Relaxed structures: InGaAl2P4

In InGaAl2P4, a fraction x of the Al atoms was replaced by Sb. Every composition used one cell of 8 atoms with 2 of these sites, and the atoms and the lattice relaxed.

InGaAl2P4 (Amm2), relaxed in optPBE-vdW (VASP):
{"group": "Amm2", "cell": {"a": 3.981, "b": 7.977, "c": 11.256}, "sites": [["Al", "4d", 0, 0.2499, 0.2501], ["Ga", "2b", 0.5, 0, 0.4997], ["In", "2b", 0.5, 0, 0.9993], ["P", "2a", 0, 0, 0.1371], ["P", "2a", 0, 0, 0.6262], ["P", "4e", 0.5, 0.2398, 0.3687]]}

InGaAl2P4 (Amm2), relaxed in WC (GPAW):
{"group": "Amm2", "cell": {"a": 3.941, "b": 7.895, "c": 11.122}, "sites": [["Al", "4d", 0, 0.2495, 0.7501], ["Ga", "2b", 0.5, 0, 0.4998], ["In", "2b", 0.5, 0, 0.9995], ["P", "2a", 0, 0, 0.1363], ["P", "2a", 0, 0, 0.6257], ["P", "4e", 0.5, 0.2408, 0.3692]]}

InGaAl2P4 (Amm2), relaxed in HSE06 (our DFT code):
{"group": "Amm2", "cell": {"a": 3.944, "b": 7.902, "c": 11.143}, "sites": [["Al", "4d", 0, 0.2499, 0.7501], ["Ga", "2b", 0.5, 0, 0.4997], ["In", "2b", 0.5, 0, 0.9994], ["P", "2a", 0, 0, 0.1364], ["P", "2a", 0, 0, 0.6253], ["P", "4e", 0.5, 0.24, 0.3695]]}

InGaAl2P4 (Amm2), relaxed in HSEsol (our DFT code):
{"group": "Amm2", "cell": {"a": 3.919, "b": 7.854, "c": 11.067}, "sites": [["Al", "4d", 0, 0.2496, 0.7501], ["Ga", "2b", 0.5, 0, 0.4997], ["In", "2b", 0.5, 0, 0.9994], ["P", "2a", 0, 0, 0.1362], ["P", "2a", 0, 0, 0.6248], ["P", "4e", 0.5, 0.2399, 0.3699]]}

InGaAl2P4 (Amm2), relaxed in LDA (CP2K):
{"group": "Amm2", "cell": {"a": 3.906, "b": 7.831, "c": 11.023}, "sites": [["Al", "4d", 0, 0.2494, 0.7501], ["Ga", "2b", 0.5, 0, 0.4997], ["In", "2b", 0.5, 0, 0.9993], ["P", "2a", 0, 0, 0.1369], ["P", "2a", 0, 0, 0.625], ["P", "4e", 0.5, 0.2396, 0.3695]]}

InGaAlSbP4 (Pm), unstable to distortion according to a learned potential, relaxed in PBEsol (our DFT code):
{"group": "Pm", "cell": {"a": 6.66, "b": 3.966, "c": 7.575, "beta": 114.53}, "sites": [["Al", "1a", 0.9859, 0, 0.5047], ["Ga", "1b", 0.4664, 0.5, 0.4911], ["In", "1b", 0.0296, 0.5, 0.0029], ["P", "1a", 0.1553, 0, 0.8617], ["P", "1a", 0.5978, 0, 0.4124], ["P", "1b", 0.0791, 0.5, 0.3689], ["P", "1b", 0.6114, 0.5, 0.8276], ["Sb", "1a", 0.5745, 0, 0.0307]]}

InGaAlSbP4 (Pm), unstable to distortion according to a learned potential, relaxed in optPBE-vdW (VASP):
{"group": "Pm", "cell": {"a": 6.794, "b": 4.023, "c": 7.74, "beta": 113.74}, "sites": [["Al", "1a", 0.9844, 0, 0.5039], ["Ga", "1b", 0.4733, 0.5, 0.4941], ["In", "1b", 0.0276, 0.5, 0.006], ["P", "1a", 0.1473, 0, 0.8568], ["P", "1a", 0.6035, 0, 0.4148], ["P", "1b", 0.0882, 0.5, 0.3769], ["P", "1b", 0.6137, 0.5, 0.8271], ["Sb", "1a", 0.5619, 0, 0.0203]]}

InGaAlSbP4 (Pm), unstable to distortion according to a learned potential, relaxed in WC (GPAW):
{"group": "Pm", "cell": {"a": 6.665, "b": 3.982, "c": 7.579, "beta": 114.48}, "sites": [["Al", "1a", 0.9871, 0, 0.5052], ["Ga", "1b", 0.4658, 0.5, 0.4905], ["In", "1b", 0.0297, 0.5, 0.0025], ["P", "1a", 0.1554, 0, 0.8623], ["P", "1a", 0.5991, 0, 0.4109], ["P", "1b", 0.0764, 0.5, 0.3678], ["P", "1b", 0.6119, 0.5, 0.8295], ["Sb", "1a", 0.5746, 0, 0.031]]}

InGaAlSbP4 (Pm), unstable to distortion according to a learned potential, relaxed in HSE06 (our DFT code):
{"group": "Pm", "cell": {"a": 6.694, "b": 3.983, "c": 7.637, "beta": 114.06}, "sites": [["Al", "1a", 0.9824, 0, 0.5016], ["Ga", "1b", 0.4722, 0.5, 0.4947], ["In", "1b", 0.028, 0.5, 0.0054], ["P", "1a", 0.1519, 0, 0.8607], ["P", "1a", 0.6004, 0, 0.4158], ["P", "1b", 0.0858, 0.5, 0.3728], ["P", "1b", 0.6124, 0.5, 0.8286], ["Sb", "1a", 0.5669, 0, 0.0205]]}

InGaAlSbP4 (Pm), unstable to distortion according to a learned potential, relaxed in HSEsol (our DFT code):
{"group": "Pm", "cell": {"a": 6.638, "b": 3.947, "c": 7.574, "beta": 114.43}, "sites": [["Al", "1a", 0.9824, 0, 0.5024], ["Ga", "1b", 0.4683, 0.5, 0.4929], ["In", "1b", 0.0304, 0.5, 0.0052], ["P", "1a", 0.155, 0, 0.8621], ["P", "1a", 0.597, 0, 0.4141], ["P", "1b", 0.0814, 0.5, 0.3701], ["P", "1b", 0.613, 0.5, 0.8283], ["Sb", "1a", 0.5724, 0, 0.0248]]}

InGaAlSbP4 (Pm), unstable to distortion according to a learned potential, relaxed in LDA (CP2K):
{"group": "Pm", "cell": {"a": 6.632, "b": 3.936, "c": 7.54, "beta": 114.38}, "sites": [["Al", "1a", 0.9863, 0, 0.5049], ["Ga", "1b", 0.4679, 0.5, 0.491], ["In", "1b", 0.0292, 0.5, 0.0045], ["P", "1a", 0.1522, 0, 0.8605], ["P", "1a", 0.5998, 0, 0.4129], ["P", "1b", 0.0817, 0.5, 0.3709], ["P", "1b", 0.6126, 0.5, 0.8269], ["Sb", "1a", 0.5703, 0, 0.0283]]}

InGaSb2P4 (Amm2), relaxed in PBEsol (our DFT code):
{"group": "Amm2", "cell": {"a": 5.394, "b": 7.653, "c": 7.899}, "sites": [["Ga", "2b", 0.5, 0, 0.5309], ["In", "2b", 0.5, 0, 0.0565], ["P", "2a", 0, 0, 0.0782], ["P", "2a", 0, 0, 0.5782], ["P", "4e", 0.5, 0.2438, 0.3252], ["Sb", "4d", 0, 0.2492, 0.8029]]}

InGaSb2P4 (Amm2), relaxed in optPBE-vdW (VASP):
{"group": "Amm2", "cell": {"a": 5.432, "b": 7.955, "c": 8.393}, "sites": [["Ga", "2b", 0.5, 0, 0.5125], ["In", "2b", 0.5, 0, 0.0405], ["P", "2a", 0, 0, 0.0939], ["P", "2a", 0, 0, 0.5915], ["P", "4e", 0.5, 0.2426, 0.3344], ["Sb", "4d", 0, 0.2488, 0.7963]]}

InGaSb2P4 (Amm2), relaxed in WC (GPAW):
{"group": "Amm2", "cell": {"a": 5.403, "b": 7.65, "c": 7.891}, "sites": [["Ga", "2b", 0.5, 0, 0.5355], ["In", "2b", 0.5, 0, 0.0569], ["P", "2a", 0, 0, 0.0775], ["P", "2a", 0, 0, 0.5775], ["P", "4e", 0.5, 0.2448, 0.3238], ["Sb", "4d", 0, 0.2493, 0.8024]]}

InGaSb2P4 (Amm2), relaxed in HSE06 (our DFT code):
{"group": "Amm2", "cell": {"a": 5.31, "b": 7.826, "c": 8.269}, "sites": [["Ga", "2b", 0.5, 0, 0.5123], ["In", "2b", 0.5, 0, 0.0374], ["P", "2a", 0, 0, 0.096], ["P", "2a", 0, 0, 0.5934], ["P", "4e", 0.5, 0.2424, 0.3343], ["Sb", "4d", 0, 0.2494, 0.7962]]}

InGaSb2P4 (Amm2), relaxed in HSEsol (our DFT code):
{"group": "Amm2", "cell": {"a": 5.293, "b": 7.75, "c": 8.068}, "sites": [["Ga", "2b", 0.5, 0, 0.5159], ["In", "2b", 0.5, 0, 0.0423], ["P", "2a", 0, 0, 0.0915], ["P", "2a", 0, 0, 0.5902], ["P", "4e", 0.5, 0.2427, 0.3317], ["Sb", "4d", 0, 0.2495, 0.7982]]}
